Relaxed structures: Mn2IrCo3Ga2

In Mn2IrCo3Ga2, every Co atom was replaced by Fe or Ni. Each began in the structure of Mn2IrCo3Ga2, and the atoms and the lattice relaxed within its symmetry.

Mn2IrCo3Ga2 (P-4m2), spin-polarized, relaxed in r2SCAN (VASP):
{"group": "P-4m2", "cell": {"a": 4.103, "c": 5.798}, "sites": [["Co", "1a", 0, 0, 0], ["Co", "1b", 0.5, 0.5, 0], ["Co", "1c", 0.5, 0.5, 0.5], ["Ga", "2g", 0, 0.5, 0.7623], ["Ir", "1d", 0, 0, 0.5], ["Mn", "2g", 0, 0.5, 0.2389]]}

Mn2IrCo3Ga2 (P-4m2), spin-polarized, relaxed in PBEsol (GPAW):
{"group": "P-4m2", "cell": {"a": 4.073, "c": 5.771}, "sites": [["Co", "1a", 0, 0, 0], ["Co", "1b", 0.5, 0.5, 0], ["Co", "1c", 0.5, 0.5, 0.5], ["Ga", "2g", 0, 0.5, 0.763], ["Ir", "1d", 0, 0, 0.5], ["Mn", "2g", 0, 0.5, 0.2402]]}

Mn2IrNi3Ga2 (P-4m2), spin-polarized, relaxed in r2SCAN (VASP):
{"group": "P-4m2", "cell": {"a": 3.971, "c": 6.377}, "sites": [["Ga", "2g", 0, 0.5, 0.7573], ["Ir", "1d", 0, 0, 0.5], ["Mn", "2g", 0, 0.5, 0.2406], ["Ni", "1a", 0, 0, 0], ["Ni", "1b", 0.5, 0.5, 0], ["Ni", "1c", 0.5, 0.5, 0.5]]}

Mn2IrNi3Ga2 (P-4m2), spin-polarized, relaxed in PBEsol (GPAW) (doubtful: it relaxed to a cell whose proportions differ from the given one's by over 8%):
{"group": "P-4m2", "cell": {"a": 3.837, "c": 6.657}, "sites": [["Ga", "2g", 0, 0.5, 0.7604], ["Ir", "1d", 0, 0, 0.5], ["Mn", "2g", 0, 0.5, 0.2433], ["Ni", "1a", 0, 0, 0], ["Ni", "1b", 0.5, 0.5, 0], ["Ni", "1c", 0.5, 0.5, 0.5]]}
